Relaxed structures: AlCu2GaO4

In AlCu2GaO4, one Ga atom in 4 was replaced by In or Hg. All runs used one cell of 32 atoms, in which the atoms and the lattice relaxed.

In substituting for Ga in AlCu2GaO4 (P-3m1), 1 in 4, relaxed in PBEsol (VASP):
{"group": "P-3m1", "cell": {"a": 5.91, "c": 11.394}, "sites": [["Al", "1a", 0, 0, 0], ["Al", "3e", 0, 0.5, 0], ["Cu", "2d", "1/3", "2/3", 0.2459], ["Cu", "6i", 0.1727, 0.3454, 0.7559], ["Ga", "3f", 0, 0.5, 0.5], ["In", "1b", 0, 0, 0.5], ["O", "2d", "1/3", "2/3", 0.0829], ["O", "2d", "1/3", "2/3", 0.4082], ["O", "6i", 0.1668, 0.3335, 0.9181], ["O", "6i", 0.1772, 0.3545, 0.5943]]}

Hg substituting for Ga in AlCu2GaO4 (P-3m1), 1 in 4, spin-polarized, relaxed in PBEsol (VASP):
{"group": "P-3m1", "cell": {"a": 5.946, "c": 11.403}, "sites": [["Al", "1a", 0, 0, 0], ["Al", "3e", 0, 0.5, 0], ["Cu", "2d", "1/3", "2/3", 0.2459], ["Cu", "6i", 0.1795, 0.3589, 0.7568], ["Ga", "3f", 0, 0.5, 0.5], ["Hg", "1b", 0, 0, 0.5], ["O", "2d", "1/3", "2/3", 0.0828], ["O", "2d", "1/3", "2/3", 0.4075], ["O", "6i", 0.1668, 0.3336, 0.9187], ["O", "6i", 0.1849, 0.3698, 0.5976]]}
